Cubic Tm3Ni2Zn from first principles

The starting structure is that of Zr3Cu2Zn (Fd-3m), with Zr replaced by Tm, and Cu replaced by Ni.

Method
VASP relaxed the atoms and the lattice in PBE, with PBE PAW potentials (Ni_pv, Zn, Tm_3), a 520 eV cutoff, Gaussian smearing of 0.1 eV and 4×4×4 k-points along the computed cell's own vectors. The spins are collinear and spin–orbit coupling is left out, so no moment has an orbital part. An atom's moment is the part within a sphere round it, so the atoms' moments needn't add up to the cell's.

Computing times, on virtual CPUs of a shared server
Method | k-points | Work | Runs | Total CPU time
PBE (VASP) | 4×4×4 | 1 cell of 24 atoms, relaxed | 4 | 3.8 h
A total includes any relaxation, mostly from another method's geometry, and further runs for band edges, spin states, other properties or references, whose cells and meshes can differ.

The 4f electrons of Tm are frozen in the core, as in Tm³⁺, so no computed moment includes theirs. By Hund's rules the free ion has 7 μB, from spin and orbit together, and a crystal's field can lower that. The PBE formation energy is against the pure elements, each relaxed by the same method, and has no fitted corrections. In a test on known compounds, such values lay typically 0.05 eV per atom from measured enthalpies, and over 0.18 in one case of ten. It doesn't show whether the crystal is stable against other compounds.

Results
Net spin moment of the 24-atom cell, without the 4f electrons of Tm: PBE gives 0.00 μB
Formation energy: PBE gives −0.326 eV/atom
Volume: PBE gives 19.19 Å³ per atom

In PBE the state given has no atom with a moment of 0.1 μB or more, and no gap or one of under 0.1 eV. Its spins started with sizes of 1.5 μB on Ni. The crystal was first relaxed from a start with parallel spins, and two other patterns of signs were then tried at that geometry. Both ended with much the same moments as the first. An order that wasn't tried may lie lower. The relaxation kept the symmetry of the atoms and their starting spins. Any distortions of under 0.02 Å were then averaged out.

Structure
The crystal is cubic (Fd-3m). Its 24-atom cell in extended XYZ format, in Å:
24
Lattice="0 6.129 6.129 6.129 0 6.129 6.129 6.129 0" pbc="T T T"
Ni 11.267 7.12 7.12
Ni 7.12 11.267 7.12
Ni 7.12 7.12 11.267
Ni 11.267 11.267 11.267
Ni 4.056 2.073 2.073
Ni 2.073 4.056 2.073
Ni 2.073 2.073 4.056
Ni 4.056 4.056 4.056
Zn 1.532 4.597 4.597
Zn 4.597 1.532 4.597
Zn 4.597 4.597 1.532
Zn 1.532 1.532 1.532
Tm 6.129 6.129 3.693
Tm 6.129 6.129 8.566
Tm 6.129 3.693 6.129
Tm 6.129 8.566 6.129
Tm 3.693 6.129 6.129
Tm 8.566 6.129 6.129
Tm 9.194 9.194 11.63
Tm 9.194 9.194 6.757
Tm 9.194 11.63 9.194
Tm 9.194 6.757 9.194
Tm 11.63 9.194 9.194
Tm 6.757 9.194 9.194

Spin moments in μB, without the 4f electrons of Tm, in the same order of atoms:
PBE: 0.00 0.00 0.00 0.00 0.00 0.00 0.00 0.00 0.00 0.00 0.00 0.00 0.00 0.00 0.00 0.00 0.00 0.00 0.00 0.00 0.00 0.00 0.00 0.00